Trigonal Sn5S2Se2Te from first principles

This crystal was derived from Pb5S2Se2Te (R3m; itself made from PbSe by substitution) by replacing Pb by Sn.

How was it computed?
Structure relaxed by PBEsol in a DFT program. Relaxed separately: the machine-learned potential PET-OMat-S and r2SCAN.

Computing times, on virtual CPUs of a shared AMD EPYC server
Method | k-points | One run
PBEsol | 7×7×7 | 2.2 min on 1 CPU
r2SCAN | 7×7×7 | 2.6 min on 1 CPU
PET-OMat-S | n/a | under 1 s on 1 CPU
One run is the wall time to compute the 10-atom cell from scratch, at fixed geometry with those k-points, plus any analysis of its bands, orbitals and charges, which differs between methods.

Spin-orbit coupling is left out of the properties listed below, though the crystal holds Te. The formation energy's elemental references include the S8 molecule.

Where are the atoms?
data_Sn5S2Se2Te
_symmetry_space_group_name_H-M 'R3m'
_symmetry_Int_Tables_number 160
_cell_length_a 4.2
_cell_length_b 4.2
_cell_length_c 51.2
_cell_angle_alpha 90
_cell_angle_beta 90
_cell_angle_gamma 120
loop_
_atom_site_label
_atom_site_fract_x
_atom_site_fract_y
_atom_site_fract_z
S1 0 0 0.5043
S2 0 0 0.8993
Se1 0 0 0.6976
Se2 0 0 0.2971
Te1 0 0 0.1024
Sn1 0 0 0.9971
Sn2 0 0 0.3975
Sn3 0 0 0.8068
Sn4 0 0 0.2015
Sn5 0 0 0.5965

What does the calculation predict?
Property | Method and value
Band gap (eV) | PBEsol gives 0.00, r2SCAN gives 0.29
Formation energy (eV/atom) | PBEsol gives −0.417, PET-OMat-S gives −0.395, r2SCAN gives −0.374
Volume per atom (Å³) | PBEsol gives 26.07, PET-OMat-S gives 27.54, r2SCAN gives 27.69
Bulk modulus (GPa) | PBEsol gives 55
Shear modulus (GPa) | PBEsol gives 32
Debye temperature from elasticity (K) | PBEsol gives 256

It has no band gap in PBEsol.

What is known of its stability?
The polar vibrations of monochalcogenides of Ge, Sn or Pb are sensitive to the pseudopotential, the basis and, with a narrow gap or none, the k-mesh. Under one functional, two programs can differ on them by tens of cm⁻¹, and even on whether the cell is stable, so a difference between methods needn't come from the functional. At 0 K, PBEsol finds no imaginary vibration at the zone centre, though r2SCAN finds a vibration that is very soft or unstable.